Relaxed structures: WRuO4

The amount of P in WRuO4 was varied, by putting it in place of one O atom (next to 2 Ru and 1 W) in cells of 24, 12 and 6 atoms. In each cell the atoms and the lattice relaxed.

WRuO4 (Cmmm), relaxed in MS2 (GPAW):
{"group": "Cmmm", "cell": {"a": 6.767, "b": 6.87, "c": 2.798}, "sites": [["O", "4h", 0.2174, 0, 0.5], ["O", "4i", 0, 0.2941, 0], ["Ru", "2a", 0, 0, 0], ["W", "2c", 0, 0.5, 0.5]]}

P substituting for O (next to 2 Ru and 1 W) in WRuO4 (Cmmm), 6.25% P, relaxed in r2SCAN (VASP):
{"group": "Imm2", "cell": {"a": 6.84, "b": 11.523, "c": 6.951}, "sites": [["O", "2a", 0, 0, 0.8144], ["O", "2b", 0, 0.5, 0.2116], ["O", "2b", 0, 0.5, 0.7716], ["O", "4d", 0, 0.2597, 0.2181], ["O", "4d", 0, 0.2657, 0.7677], ["O", "8e", 0.1993, 0.3749, 0.4874], ["O", "8e", 0.204, 0.1226, 0.5071], ["P", "2a", 0, 0, 0.2039], ["Ru", "4d", 0, 0.1379, 0.0058], ["Ru", "4d", 0, 0.3807, 0.997], ["W", "2a", 0, 0, 0.5501], ["W", "2b", 0, 0.5, 0.4909], ["W", "4d", 0, 0.2463, 0.5012]]}

P substituting for O (next to 2 Ru and 1 W) in WRuO4 (Cmmm), 6.25% P, relaxed in PBEsol (VASP):
{"group": "Imm2", "cell": {"a": 6.819, "b": 11.37, "c": 6.939}, "sites": [["O", "2a", 0, 0, 0.1833], ["O", "2b", 0, 0.5, 0.2262], ["O", "2b", 0, 0.5, 0.7894], ["O", "4d", 0, 0.2592, 0.7841], ["O", "4d", 0, 0.2659, 0.231], ["O", "8e", 0.2037, 0.3744, 0.5129], ["O", "8e", 0.2076, 0.1229, 0.492], ["P", "2a", 0, 0, 0.7939], ["Ru", "4d", 0, 0.1387, 0.9964], ["Ru", "4d", 0, 0.3802, 0.0029], ["W", "2a", 0, 0, 0.4514], ["W", "2b", 0, 0.5, 0.5089], ["W", "4d", 0, 0.2476, 0.4992]]}

P substituting for O (next to 2 Ru and 1 W) in WRuO4 (Cmmm), 6.25% P, relaxed in PBE (SIESTA):
{"group": "Imm2", "cell": {"a": 6.878, "b": 11.591, "c": 6.999}, "sites": [["O", "2a", 0, 0, 0.1843], ["O", "2b", 0, 0.5, 0.2274], ["O", "2b", 0, 0.5, 0.7896], ["O", "4d", 0, 0.2587, 0.784], ["O", "4d", 0, 0.2655, 0.2318], ["O", "8e", 0.2008, 0.3748, 0.513], ["O", "8e", 0.2042, 0.1227, 0.4925], ["P", "2a", 0, 0, 0.7944], ["Ru", "4d", 0, 0.1381, 0.9951], ["Ru", "4d", 0, 0.3799, 0.0024], ["W", "2a", 0, 0, 0.4506], ["W", "2b", 0, 0.5, 0.5084], ["W", "4d", 0, 0.2476, 0.4983]]}

P substituting for O (next to 2 Ru and 1 W) in WRuO4 (Cmmm), 12.5% P, relaxed in r2SCAN (VASP):
12
Lattice="3.6473 -3.4327 2.8865 3.6473 3.4327 2.8865 -3.6473 3.4327 2.8865" pbc="T T T"
O 1.469 0 1.443
O 0.04 2.067 2.95
O 1.842 0 4.33
W 3.674 0 4.33
W -0.346 3.433 4.33
P 2.16 3.433 4.33
O 0.04 2.067 5.709
O 0.04 4.799 5.709
O 3.687 1.366 5.837
Ru 3.618 3.433 5.858
O 2.043 3.433 7.216
Ru 3.618 3.433 8.575

P substituting for O (next to 2 Ru and 1 W) in WRuO4 (Cmmm), 12.5% P, relaxed in PBEsol (VASP):
12
Lattice="3.629 -3.4261 2.8443 3.629 3.4261 2.8443 -3.629 3.4261 2.8443" pbc="T T T"
O 1.445 0 1.422
O 0.037 2.038 2.899
O 1.809 0 4.267
W 3.658 0 4.267
W -0.334 3.426 4.267
P 2.13 3.426 4.267
O 0.037 2.038 5.634
O 0.037 4.814 5.634
O 3.666 1.388 5.744
Ru 3.619 3.426 5.779
O 2.05 3.426 7.111
Ru 3.619 3.426 8.443

P substituting for O (next to 2 Ru and 1 W) in WRuO4 (Cmmm), 12.5% P, relaxed in PBE (SIESTA):
12
Lattice="3.6676 -3.4516 2.9053 3.6676 3.4516 2.9053 -3.6676 3.4516 2.9053" pbc="T T T"
O 1.47 0 1.453
O 0.039 2.076 2.966
O 1.845 0 4.358
W 3.694 0 4.358
W -0.345 3.452 4.358
P 2.16 3.452 4.358
O 0.039 2.076 5.75
O 0.039 4.827 5.75
O 3.706 1.376 5.871
Ru 3.647 3.452 5.902
O 2.065 3.452 7.263
Ru 3.647 3.452 8.624

P substituting for O (next to 2 Ru and 1 W) in WRuO4 (Cmmm), 25% P, relaxed in r2SCAN (VASP):
6
Lattice="0 0 2.9313 4.0197 -3.4293 0 4.0197 3.4293 0" pbc="T T T"
O 4.07 -1.337 0
Ru 7.978 0 0
O 4.07 1.337 0
O 1.907 0 1.466
W 3.685 0 1.466
P 6.429 0 1.466

P substituting for O (next to 2 Ru and 1 W) in WRuO4 (Cmmm), 25% P, relaxed in PBEsol (VASP):
6
Lattice="0 0 2.8552 3.9794 -3.4315 0 3.9794 3.4315 0" pbc="T T T"
O 4.028 -1.367 0
Ru 7.957 0 0
O 4.028 1.367 0
O 1.854 0 1.428
W 3.655 0 1.428
P 6.334 0 1.428

P substituting for O (next to 2 Ru and 1 W) in WRuO4 (Cmmm), 25% P, relaxed in MS2 (GPAW):
6
Lattice="0 0 2.8508 4.0222 -3.4407 0 4.0222 3.4407 0" pbc="T T T"
O 4.06 -1.356 0
Ru 0.019 0 0
O 4.06 1.356 0
O 1.895 0 1.425
W 3.673 0 1.425
P 6.404 0 1.425

P substituting for O (next to 2 Ru and 1 W) in WRuO4 (Cmmm), 25% P, relaxed in PBE (SIESTA):
6
Lattice="0 0 2.9266 4.0701 -3.4587 0 4.0701 3.4587 0" pbc="T T T"
O 4.118 -1.352 0
Ru 8.096 0 0
O 4.118 1.352 0
O 1.937 0 1.463
W 3.728 0 1.463
P 6.494 0 1.463
